Computed properties of TaNiSi (P-62m)

This crystal was derived from ZrNiSi (P-62m) by replacing Zr by Ta.

The geometry is from r2SCAN (our DFT code, 500 eV cutoff) under symmetry constraints. Values from PBEsol (our DFT code) follow a separate relaxation.

Computing times, on virtual CPUs of a shared AMD EPYC server
Method | k-points | One run
r2SCAN (our DFT code) | 6×6×8 | 55 s on 1 CPU
PBEsol (our DFT code) | 6×6×8 | 31 s on 1 CPU
mBEEF (VASP) | 6×6×8 | not given
r2SCAN+rVV10+SOC (our DFT code) | 6×6×8 | 1.8 min on 1 CPU
HSE06 (our DFT code) | 6×6×8 | 54 s on 6 CPUs
HSE12s+SOC (our DFT code) | 6×6×8 | 2.9 min on 16 CPUs
PBEsol+DMFT (w2dynamics) | 12×8×8 | not given
One run is the wall time to compute the 9-atom cell from scratch, at fixed geometry with those k-points, plus any analysis of its bands, orbitals and charges, which differs between methods. DMFT's k-points and times are for primitive cells, which can have fewer atoms, and one run covers its bands and all the iterations of its loop.

The properties listed below are for a state with no moment on Ni. The resistivity is only the part that phonons cause in a perfect, ordered crystal, by the Boltzmann equation with harmonic phonons and no thermal expansion. In tests, half of 74 compounds measured 1.1 to 2 times r2SCAN's value, or 1.2 to 2.1 times PBEsol's, in part from their defects. A quarter measured more, carbides often several times as much, and a few about a third less than was computed. Spin-orbit coupling is left out, and can matter with Ta: in tests with Ta, W, Re, Ir and Pt, leaving it out put the resistivity 4 to 36% low. With a mean free path under about 3 nm a real metal's resistivity begins to saturate. That is left out, and may be why PBEsol puts titanium's and vanadium's about 25% high. Vanadium's is 60% high in r2SCAN, which makes its coupling too strong. The mean over directions is the inverse of the mean conductivity, and is near a polycrystal's value.

The crystal is hexagonal, P-62m (No. 189), with a = 6.146 Å, c = 3.668 Å. Its sites are Si 1a (0, 0, 0), 2d (1/3, 2/3, 1/2); Ni 3g (0, 0.7514, 1/2); Ta 3f (0, 0.4180, 0).

Property | r2SCAN | PBEsol
Formation energy (eV/atom) | −0.610 | −0.658
Volume per atom (Å³) | 13.33 | 13.22
Resistivity from phonons at 300 K (mean over directions), in μΩ cm | 122 | 122
Bulk modulus (GPa) | n/a | 229

It has no band gap in r2SCAN, and the states at the Fermi level are mainly Ta d and Ni d. It has none in HSE06 or HSE12s+SOC either. Dynamical mean-field theory (PBEsol+DMFT in w2dynamics; U = 8.5 eV and J = 0.93 eV on Ni d) describes the paramagnet at 600 K. Such results depend on U and J. The paramagnet is a Fermi liquid. It has a mass enhancement of 1.1 and no large unscreened d moment.

At 0 K, r2SCAN finds no imaginary vibration in a supercell of 144 atoms.